Pd4Pt2CoAl2 (Cm)

This crystal was derived from Pd6NiAl2 (Fmmm) by replacing Ni by Co, then replacing 33.3% of the Pd by Pt in an ordered pattern.

The geometry is from r2SCAN (VASP, 450 eV cutoff) under symmetry constraints. Values from PBEsol (VASP) and the machine-learned potential PET-OMat-S follow a separate relaxation.

Computing times, on virtual CPUs of a shared Intel Xeon server
Method | k-points | One run
r2SCAN (VASP) | 8×8×8 | not given
r2SCAN (GPAW) | 8×8×8 | 44 min on 8 CPUs
PBEsol (VASP) | 8×8×8 | not given
PET-OMat-S | n/a | under 1 s on 1 CPU
One run is the wall time to compute the 9-atom cell from scratch, at fixed geometry with those k-points, plus any analysis of its bands, orbitals and charges, which differs between methods.

r2SCAN tends to overstate a metal's moments. The density of states is a broadened average over interpolated bands, and can be 20% or more from the value at the Fermi level itself. The spins were started parallel, and another order may lie lower. A review of the runs doubts the formation energy and density of states from r2SCAN (VASP), as the run may have ended in a false, metastable or unconverged electronic or spin state.

The crystal is monoclinic (Cm). Its primitive cell in fractional coordinates:
a, b, c = 4.019, 5.654, 6.373 Å; α, β, γ = 83.48°, 108.38°, 110.82°
Al 0.6611 0.0017 0.3204
Al 0.34 0.0009 0.679
Co 0.9985 0.9969 0
Pd 0.658 0.3172 0.9989
Pd 0.6786 0.697 0.6603
Pd 0.9851 0.304 0.6661
Pd 0.0153 0.6919 0.3387
Pt 0.3472 0.6934 0.0011
Pt 0.3163 0.297 0.3355

Property | Method and value
Formation energy (eV/atom) | r2SCAN gives −0.576, PBEsol gives −0.536, PET-OMat-S gives −0.546
Spin moment per atom (μB) | r2SCAN gives 0.28, PBEsol gives 0.24
Volume per atom (Å³) | r2SCAN gives 14.27, PBEsol gives 13.93, PET-OMat-S gives 14.52
Bulk modulus (GPa) | PET-OMat-S gives 168
Density of states within 0.4 eV of E_F (states/eV per atom) | r2SCAN gives 0.61, PBEsol gives 0.77

It has no band gap in r2SCAN. In GPAW, r2SCAN gives a density of states within 0.4 eV of E_F of 0.38 states/eV per atom.

At 0 K, PET-OMat-S finds no imaginary vibration in a supercell of 72 atoms.